Crystal record: CsK5H4F2 (C2/m)

This crystal was modelled from K3H2F (Immm) by replacing 16.7% of the K by Cs in an ordered pattern.

How was it computed?
We optimised the atoms and lattice with plane-wave HSE06 in our DFT code, keeping the symmetry. For comparison we relaxed it with r2SCAN (our DFT code) and r2SCAN+D3(BJ)-ATM+SOC (our DFT code).

Computing times, on virtual CPUs of a shared AMD EPYC server
Method | k-points | One run
HSE06 (our DFT code) | 4×4×4 | 60 s on 2 CPUs
r2SCAN (our DFT code) | 4×4×4 | 39 s on 1 CPU
r2SCAN+D3(BJ)-ATM+SOC (our DFT code) | 4×4×4 | 77 s on 2 CPUs
DSH (VASP) | 2×2×2 | not given
One run is the wall time to compute the 12-atom cell from scratch, at fixed geometry with those k-points, plus any analysis of its bands, orbitals and charges, which differs between methods. One run of DSH (VASP) leaves out the run for its permittivity.

What does the calculation predict?
Property | Method and value
Band gap (eV) | HSE06 gives 4.53, r2SCAN gives 3.88, r2SCAN+D3(BJ)-ATM+SOC gives 3.90
Formation energy (eV/atom) | HSE06 gives −1.050, r2SCAN gives −1.141, r2SCAN+D3(BJ)-ATM+SOC gives −1.176
Volume per atom (Å³) | HSE06 gives 22.87, r2SCAN gives 22.42, r2SCAN+D3(BJ)-ATM+SOC gives 21.96
Bulk modulus (GPa) | HSE06 gives 18, r2SCAN gives 19

In HSE06 the gap is indirect. The hybrid DSH in the program VASP disagrees on the band gap, giving 6.65 eV.

What is known of its stability?
At 0 K, PBEsol in our DFT code finds no imaginary vibration at the zone centre. Its HSE06 energy of mixing from K3H2F and Cs3H2F in the Immm structure is +16 meV/atom.

Where are the atoms?
data_CsK5H4F2
_symmetry_space_group_name_H-M 'C2/m'
_symmetry_Int_Tables_number 12
_cell_length_a 6.952
_cell_length_b 12.064
_cell_length_c 6.935
_cell_angle_alpha 90
_cell_angle_beta 109.31
_cell_angle_gamma 90
loop_
_atom_site_label
_atom_site_fract_x
_atom_site_fract_y
_atom_site_fract_z
H1 0.2649 0.1767 0.2577
F1 0.7372 0 0.2611
Cs1 0 0 0
K1 0 0.5 0.5
K2 0 0.161 0.5
K3 0 0.341 0